Relaxed structures: SnGeS2Se2

The amount of Ga in a sheet of SnGeS2Se2 was varied, by putting it in place of one Ge atom in cells of 36 and 24 atoms. In each cell the atoms and the in-plane lattice relaxed.

A sheet of SnGeS2Se2, relaxed in r2SCAN (VASP):
6
Lattice="6.3072 0 0 0 3.636 0 0 0 16.0513" pbc="T T F"
Se 3.074 0 6.533
Se 0.064 1.818 6.554
Ge 1.048 0 8.071
Sn 4.205 1.818 8.118
S 5.37 0 9.519
S 2.007 1.818 9.47

Ga substituting for Ge in a sheet of SnGeS2Se2, 16.7% Ga, relaxed in r2SCAN (VASP):
36
Lattice="-6.2815 10.8575 0 -6.2815 -10.8575 0 0 0 16.0513" pbc="T T F"
Se -6.22 -9.022 6.544
Se -6.209 -5.425 6.538
Se -9.495 -3.631 6.495
Se -3.216 -3.606 6.506
Se -6.225 -1.81 6.536
Se -9.496 0 6.512
Se -3.225 0 6.508
Se -6.225 1.81 6.536
Se -9.495 3.631 6.495
Se -3.216 3.606 6.506
Se -6.209 5.425 6.538
Se -6.22 9.022 6.544
Ge -5.233 -7.263 8.085
Sn -8.371 -5.433 8.114
Ge -5.238 -3.617 8.078
Sn -8.397 -1.806 8.12
Sn -2.071 -1.796 8.133
Ge -5.246 0 8.077
Sn -8.397 1.806 8.12
Sn -2.071 1.796 8.133
Ge -5.238 3.617 8.078
Sn -8.371 5.433 8.114
Ge -5.233 7.263 8.085
Ga -11.519 0 8.175
S -7.222 -7.228 9.531
S -4.279 -5.412 9.461
S -7.215 -3.619 9.512
S -10.537 -1.883 9.502
S -4.288 -1.811 9.462
S -7.218 0 9.523
S -4.288 1.811 9.462
S -10.537 1.883 9.502
S -7.215 3.619 9.512
S -4.279 5.412 9.461
S -7.222 7.228 9.531
S -0.995 0 9.565

Ga substituting for Ge in a sheet of SnGeS2Se2, 16.7% Ga, relaxed in PBEsol (GPAW):
36
Lattice="-6.2247 10.7544 0 -6.2247 -10.7544 0 0 0 16.0513" pbc="T T F"
Se -6.158 -8.944 6.537
Se -6.149 -5.378 6.522
Se -9.413 -3.595 6.481
Se -3.188 -3.568 6.49
Se -6.17 -1.793 6.52
Se -9.422 0 6.504
Se -3.197 0 6.493
Se -6.17 1.793 6.52
Se -9.413 3.595 6.481
Se -3.188 3.568 6.49
Se -6.149 5.378 6.522
Se -6.158 8.944 6.537
Ge -5.186 -7.191 8.088
Sn -8.295 -5.381 8.11
Ge -5.192 -3.583 8.069
Sn -8.321 -1.788 8.123
Sn -2.053 -1.78 8.136
Ge -5.196 0 8.071
Sn -8.321 1.788 8.123
Sn -2.053 1.78 8.136
Ge -5.192 3.583 8.069
Sn -8.295 5.381 8.11
Ge -5.186 7.191 8.088
Ga -11.419 0 8.185
S -7.151 -7.157 9.545
S -4.246 -5.36 9.469
S -7.143 -3.585 9.523
S -10.443 -1.871 9.523
S -4.255 -1.795 9.47
S -7.144 0 9.536
S -4.255 1.795 9.47
S -10.443 1.871 9.523
S -7.143 3.585 9.523
S -4.246 5.36 9.469
S -7.151 7.157 9.545
S -0.991 0 9.59

Ga substituting for Ge in a sheet of SnGeS2Se2, 25% Ga, relaxed in r2SCAN (VASP):
24
Lattice="-6.2664 7.2248 0 -6.2664 -7.2248 0 0 0 16.0513" pbc="T T F"
Se -6.198 -5.391 6.527
Se -3.211 -3.6 6.49
Se -6.21 -1.804 6.532
Se -9.478 0 6.506
Se -3.21 0 6.479
Se -6.21 1.804 6.532
Se -3.211 3.6 6.49
Se -6.198 5.391 6.527
Ge -5.224 -3.633 8.093
Sn -8.372 -1.804 8.127
Sn -2.068 -1.795 8.118
Ge -5.23 0 8.077
Sn -8.372 1.804 8.127
Sn -2.068 1.795 8.118
Ge -5.224 3.633 8.093
Ga -11.49 0 8.181
S -7.197 -3.609 9.524
S -10.508 -1.877 9.504
S -4.274 -1.795 9.453
S -7.205 0 9.53
S -4.274 1.795 9.453
S -10.508 1.877 9.504
S -7.197 3.609 9.524
S -0.99 0 9.552

Ga substituting for Ge in a sheet of SnGeS2Se2, 25% Ga, relaxed in PBEsol (GPAW):
24
Lattice="-6.2069 7.155 0 -6.2069 -7.155 0 0 0 16.0513" pbc="T T F"
Se -6.135 -5.348 6.518
Se -3.184 -3.562 6.475
Se -6.149 -1.792 6.516
Se -9.401 0 6.491
Se -3.183 0 6.465
Se -6.149 1.792 6.516
Se -3.184 3.562 6.475
Se -6.135 5.348 6.518
Ge -5.174 -3.597 8.091
Sn -8.292 -1.787 8.124
Sn -2.048 -1.778 8.123
Ge -5.18 0 8.069
Sn -8.292 1.787 8.124
Sn -2.048 1.778 8.123
Ge -5.174 3.597 8.091
Ga -11.381 0 8.187
S -7.122 -3.572 9.538
S -10.407 -1.864 9.521
S -4.239 -1.778 9.463
S -7.128 0 9.538
S -4.239 1.778 9.463
S -10.407 1.864 9.521
S -7.122 3.572 9.538
S -0.984 0 9.577
